Relaxed structures: Cu2C3S3

The amount of Ru in Cu2C3S3 was varied, by putting it in place of one Cu atom (site 2 of 3) in cells of 32 and 16 atoms. In each cell the atoms and the lattice relaxed.

Cu2C3S3 (P-1), relaxed in HSEsol:
{"group": "P-1", "cell": {"a": 3.917, "b": 8.108, "c": 8.248, "alpha": 63.81, "beta": 83.56, "gamma": 83.58}, "sites": [["C", "2i", 0.304, 0.5929, 0.0898], ["C", "2i", 0.3782, 0.6828, 0.9038], ["C", "2i", 0.4299, 0.4113, 0.1852], ["Cu", "1a", 0, 0, 0], ["Cu", "1f", 0.5, 0, 0.5], ["Cu", "2i", 0.1974, 0.6366, 0.4734], ["S", "2i", 0.0363, 0.7064, 0.1968], ["S", "2i", 0.2302, 0.9117, 0.7846], ["S", "2i", 0.3582, 0.3006, 0.4209]]}

Ru substituting for Cu (site 2 of 3) in Cu2C3S3 (P-1), 12.5% Ru, relaxed in r2SCAN:
32
Lattice="7.9073 -0.3254 0.1206 -0.4456 -7.8938 0.0554 3.0338 -3.5429 -7.4037" pbc="T T T"
C 4.207 -6.468 -6.653
C 9.111 -8.907 -6.593
C 5.165 -8.711 -6.643
C 8.143 -6.656 -6.599
C 4.594 -7.625 -5.969
C 8.562 -7.806 -5.913
S 5.485 -10.175 -5.769
S 7.359 -5.339 -5.789
S 3.322 -5.183 -5.845
S 9.529 -10.355 -5.72
S 8.525 -7.842 -4.152
S 4.366 -7.744 -4.241
Cu 4.102 -4.221 -3.921
Cu 2.57 -6.349 -3.652
Cu 1.517 -1.771 -3.702
Cu 7.925 -5.413 -3.575
Ru 5.471 -1.934 -3.642
Cu 6.394 -7.541 -3.306
S 1.971 -3.92 -3.076
S 6.13 -4.019 -2.987
S 5.01 -1.587 -1.459
S 0.966 -1.407 -1.507
S 7.173 -6.579 -1.382
S 3.136 -6.423 -1.439
C 5.901 -4.137 -1.259
C 1.934 -3.956 -1.315
C 6.289 -5.294 -0.575
C 2.353 -5.106 -0.628
C 5.33 -3.052 -0.585
C 1.385 -2.855 -0.635
Cu 0 0 0
Cu 3.954 -0.163 0.06

Ru substituting for Cu (site 2 of 3) in Cu2C3S3 (P-1), 12.5% Ru, relaxed in PBEsol:
32
Lattice="7.7476 -0.3283 0.1324 -0.4324 -7.8662 0.051 2.9625 -3.5355 -7.3691" pbc="T T T"
C 8.914 -8.894 -6.55
C 5.054 -8.695 -6.612
C 7.967 -6.631 -6.552
C 4.115 -6.442 -6.617
C 8.377 -7.787 -5.868
C 4.495 -7.605 -5.935
S 3.228 -5.162 -5.813
S 9.323 -10.342 -5.682
S 5.352 -10.163 -5.743
S 7.194 -5.312 -5.743
S 4.259 -7.728 -4.213
S 8.349 -7.827 -4.113
Cu 4.021 -4.215 -3.925
Cu 1.481 -1.768 -3.685
Cu 2.506 -6.312 -3.64
Ru 5.355 -1.932 -3.618
Cu 7.772 -5.418 -3.546
Cu 6.256 -7.515 -3.261
S 1.929 -3.903 -3.073
S 6.019 -4.002 -2.973
S 0.954 -1.388 -1.504
S 7.05 -6.568 -1.373
S 3.083 -6.418 -1.443
S 4.926 -1.567 -1.443
C 5.783 -4.125 -1.25
C 1.901 -3.943 -1.318
C 6.163 -5.288 -0.568
C 2.311 -5.099 -0.634
C 5.223 -3.035 -0.573
C 1.363 -2.836 -0.635
Cu 0 0 0
Cu 3.874 -0.164 0.066

Ru substituting for Cu (site 2 of 3) in Cu2C3S3 (P-1), 12.5% Ru, relaxed in HSEsol:
32
Lattice="7.9099 -0.3464 0.1195 -0.4216 -7.8218 0.0377 3.0448 -3.5368 -7.3633" pbc="T T T"
C 9.149 -8.876 -6.573
C 5.185 -8.657 -6.605
C 8.164 -6.647 -6.581
C 4.218 -6.431 -6.617
C 8.591 -7.788 -5.898
C 4.608 -7.582 -5.934
S 7.349 -5.363 -5.777
S 3.336 -5.157 -5.823
S 9.591 -10.306 -5.701
S 5.509 -10.102 -5.734
S 8.53 -7.832 -4.151
S 4.364 -7.711 -4.227
Cu 4.128 -4.239 -3.884
Cu 1.522 -1.768 -3.682
Cu 2.539 -6.369 -3.608
Cu 7.994 -5.336 -3.598
Ru 5.477 -1.942 -3.622
Cu 6.405 -7.466 -3.322
S 2.003 -3.873 -3.055
S 6.169 -3.994 -2.979
S 5.024 -1.603 -1.472
S 0.942 -1.399 -1.505
S 7.197 -6.548 -1.383
S 3.184 -6.342 -1.429
C 5.925 -4.123 -1.272
C 1.942 -3.917 -1.308
C 6.315 -5.274 -0.589
C 2.369 -5.058 -0.625
C 5.348 -3.048 -0.601
C 1.384 -2.829 -0.633
Cu 0 0 0
Cu 3.955 -0.173 0.06

Ru substituting for Cu (site 2 of 3) in Cu2C3S3 (P-1), 12.5% Ru, relaxed in HSE06:
32
Lattice="8.1751 -0.2908 0.1726 -0.4945 -7.9008 0.0091 3.0711 -3.5729 -7.4089" pbc="T T T"
C 4.279 -6.484 -6.656
C 9.356 -8.908 -6.594
C 5.251 -8.713 -6.645
C 8.366 -6.675 -6.601
C 4.683 -7.632 -5.969
C 8.804 -7.814 -5.916
S 3.403 -5.2 -5.852
S 5.6 -10.154 -5.762
S 7.561 -5.381 -5.786
S 9.822 -10.332 -5.714
S 8.745 -7.851 -4.16
S 4.461 -7.752 -4.25
Cu 4.207 -4.258 -3.88
Cu 1.536 -1.786 -3.704
Cu 2.533 -6.444 -3.639
Cu 8.219 -5.32 -3.588
Ru 5.623 -1.932 -3.618
Cu 6.545 -7.506 -3.347
S 2.006 -3.913 -3.068
S 6.29 -4.012 -2.978
S 5.152 -1.61 -1.465
S 0.929 -1.432 -1.514
S 7.348 -6.564 -1.375
S 3.191 -6.384 -1.442
C 6.069 -4.133 -1.258
C 1.948 -3.95 -1.311
C 6.473 -5.281 -0.571
C 2.386 -5.089 -0.626
C 5.501 -3.051 -0.583
C 1.395 -2.857 -0.633
Cu 0 0 0
Cu 4.088 -0.145 0.086

Ru substituting for Cu (site 2 of 3) in Cu2C3S3 (P-1), 25% Ru, relaxed in r2SCAN:
16
Lattice="3.6171 0.1315 0.0028 0.9919 8.4879 0.0794 0.9998 3.8161 7.5805" pbc="T T T"
Cu 0 0 0
C 2.48 3.094 0.721
C 1.901 5.471 0.752
C 2.137 4.261 1.419
S 2.483 1.566 1.556
S 1.216 6.841 1.569
S 2.029 4.163 3.17
Cu 1.861 7.129 3.685
Ru 2.308 1.974 3.792
Cu 3.747 5.306 3.978
S 3.58 8.273 4.493
S 4.393 5.594 6.094
S 3.126 10.869 6.107
C 3.472 8.174 6.243
C 3.707 6.964 6.911
C 3.129 9.341 6.942

Ru substituting for Cu (site 2 of 3) in Cu2C3S3 (P-1), 25% Ru, relaxed in PBEsol:
16
Lattice="3.5347 0.1216 0.0044 0.9475 8.4487 0.0758 0.9709 3.7938 7.5446" pbc="T T T"
Cu 0 0 0
C 2.419 3.067 0.717
C 1.834 5.447 0.754
C 2.072 4.233 1.417
S 2.429 1.542 1.551
S 1.141 6.81 1.568
S 1.966 4.122 3.162
Cu 1.805 7.066 3.67
Ru 2.253 1.958 3.775
Cu 3.648 5.299 3.955
S 3.487 8.242 4.463
S 4.312 5.554 6.056
S 3.024 10.822 6.073
C 3.381 8.131 6.208
C 3.619 6.917 6.871
C 3.034 9.297 6.908

Ru substituting for Cu (site 2 of 3) in Cu2C3S3 (P-1), 25% Ru, relaxed in HSEsol:
16
Lattice="3.5792 0.1152 0.0236 0.9451 8.4504 0.1281 1.0151 3.8357 7.5575" pbc="T T T"
Cu 0 0 0
C 2.444 3.077 0.754
C 1.866 5.445 0.786
C 2.112 4.243 1.451
S 2.452 1.571 1.59
S 1.188 6.802 1.6
S 2.009 4.146 3.181
Cu 1.831 7.108 3.713
Ru 2.297 1.975 3.791
Cu 3.709 5.294 3.997
S 3.53 8.255 4.528
S 4.352 5.599 6.109
S 3.087 10.83 6.119
C 3.427 8.158 6.259
C 3.673 6.957 6.923
C 3.095 9.325 6.955

Ru substituting for Cu (site 2 of 3) in Cu2C3S3 (P-1), 25% Ru, relaxed in HSE06:
16
Lattice="3.7184 0.1363 0.0483 1.0307 8.5245 0.1503 1.1258 3.8854 7.6201" pbc="T T T"
Cu 0 0 0
C 2.564 3.128 0.783
C 1.99 5.499 0.811
C 2.244 4.298 1.482
S 2.577 1.618 1.629
S 1.313 6.864 1.632
S 2.152 4.212 3.224
Ru 2.422 2.011 3.834
Cu 1.966 7.218 3.762
Cu 3.909 5.328 4.056
S 3.722 8.334 4.595
S 4.561 5.682 6.187
S 3.298 10.928 6.19
C 3.631 8.248 6.337
C 3.885 7.048 7.008
C 3.31 9.418 7.035
